CdZnSnO4 (Pmma)

The starting structure is that of Cd2SnO4 (Pbam), with 1/2 of the Cd replaced by Zn in one ordered arrangement.

How was it computed?
The geometry is from PBEsol (VASP, 520 eV cutoff) under symmetry constraints. Values from the machine-learned potential SevenNet-l3i5 follow a separate relaxation.

Computing times, on virtual CPUs of a shared server
Method | k-points | One run
PBEsol (VASP) | 4×8×3 | 3.2 min on 4 CPUs
SevenNet-l3i5 | n/a | under 1 s on 1 CPU
One run is the wall time to compute the 14-atom cell from scratch, at fixed geometry with those k-points, plus any analysis of its bands, orbitals and charges, which differs between methods.

What does the calculation predict?
Band gap (eV): PBEsol gives 0.48
Formation energy (eV/atom): PBEsol gives −1.492, SevenNet-l3i5 gives −1.415
Volume per atom (Å³): PBEsol gives 12.89, SevenNet-l3i5 gives 13.45
Bulk modulus (GPa): SevenNet-l3i5 gives 134
Harmonic-mean electron mass (m_e): PBEsol gives 0.154

In PBEsol the gap is indirect; the valence edge is mainly O p.

What is known of its stability?
At 0 K, SevenNet-l3i5 finds no imaginary vibration in a supercell of 28 atoms.

Where are the atoms?
The crystal is orthorhombic (Pmma). Its primitive cell in extended XYZ format, in Å:
14
Lattice="0 6.1677 0 0 0 3.268 8.9502 0 0" pbc="T T T"
O 0.049 2.864 0
O 4.912 2.864 0
O 8.901 5.947 0
O 4.038 5.947 0
O 2.122 4.565 1.634
O 2.122 1.162 1.634
O 6.828 4.246 1.634
O 6.828 1.481 1.634
Zn 1.048 2.864 1.634
Zn 7.902 5.947 1.634
Cd 4.475 4.406 1.634
Cd 4.475 1.322 1.634
Sn 7.015 2.864 0
Sn 1.935 5.947 0

Zn has 4 O at 1.92 to 2.01 Å; Cd has 6 O at 2.29 to 2.36 Å; Sn has 6 O at 1.98 to 2.15 Å.